Crystal record: Sr2Pt4Si3 (I-4m2)

The starting structure is a calculated one, made by putting other elements into a structure from the Materials Project or the Crystallography Open Database and relaxing it with the learned potential PET-OMat.

How was it computed?
Our DFT code relaxed the cell in r2SCAN, with our DFT code's soft PAW datasets, plane waves to 500 eV, Gaussian smearing of 0.1 eV. That geometry also served for the hybrid HSE06 (our DFT code). A copy was also relaxed with PBEsol (our DFT code).

Computing times, on virtual CPUs of a shared AMD EPYC server
Method | k-points | One run
r2SCAN (our DFT code) | 8×8×8 | 1.9 min on 1 CPU
r2SCAN (VASP) | 8×8×8 | not given
PBEsol (our DFT code) | 8×8×8 | 2.6 min on 1 CPU
r2SCAN+D3(BJ)-ATM (our DFT code) | 8×8×8 | 90 s on 1 CPU
OFR2 (VASP) | 8×8×8 | not given
HSE06 (our DFT code) | 8×8×8 | 1.8 min on 12 CPUs
HSEsol (our DFT code) | 8×8×8 | 2 min on 12 CPUs
One run is the wall time to compute the 9-atom cell from scratch, at fixed geometry with those k-points, plus any analysis of its bands, orbitals and charges, which differs between methods.

HSE06 tends to make a metal's bands too wide and its moments too large, so a GGA is often nearer to measurement. The density of states is a broadened average over interpolated bands, and can be 20% or more from the value at the Fermi level itself.

What does the calculation predict?
Formation energy (eV/atom): r2SCAN gives −0.927, PBEsol gives −0.867
Volume per atom (Å³): r2SCAN gives 19.47, PBEsol gives 19.06
Bulk modulus (GPa): PBEsol gives 121
Density of states at E_F (states/eV per atom): r2SCAN gives 0.56, HSE06 gives 0.45, PBEsol gives 0.57
Shear modulus (GPa): PBEsol gives 44
Debye temperature from elasticity (K): PBEsol gives 260

It has no band gap in r2SCAN. It has none in HSE06 or HSEsol either.

What is known of its stability?
At 0 K, PBEsol finds no imaginary vibration at the zone centre.

Where are the atoms?
The crystal is tetragonal (I-4m2). Its primitive cell in extended XYZ format, in Å:
9
Lattice="-4.1743 0 0 0 4.1743 0 -2.0872 -2.0872 -10.0566" pbc="T T T"
Si -4.174 2.087 -5.028
Si -2.087 2.087 -1.413
Si -4.174 0 -8.644
Sr -2.087 2.087 -7.428
Sr -4.174 0 -2.628
Pt -2.087 2.087 -3.815
Pt -4.174 0 -6.242
Pt -2.087 0 -10.032
Pt -2.087 0 -0.025